Relaxed structures: MoSe2

One point defect at a time was put into MoSe2: Se vacancy; Mo vacancy; H interstitial. The perfect cell has 24 atoms. Its lattice was held, and the atoms relaxed.

A neutral H interstitial in MoSe2 (P63/mmc), 24-atom cell, relaxed in PBE+D3(BJ):
{"group": "P-6m2", "cell": {"a": 6.554, "c": 12.733}, "sites": [["H", "1b", 0, 0, 0.5], ["Mo", "1d", "1/3", "2/3", 0.5], ["Mo", "1e", "2/3", "1/3", 0], ["Mo", "3j", 0.1669, 0.3338, 0], ["Mo", "3k", 0.3406, 0.1703, 0.5], ["Se", "2h", "1/3", "2/3", 0.1318], ["Se", "2i", "2/3", "1/3", 0.3644], ["Se", "6n", 0.1683, 0.3366, 0.3663], ["Se", "6n", 0.3333, 0.1666, 0.1316]]}
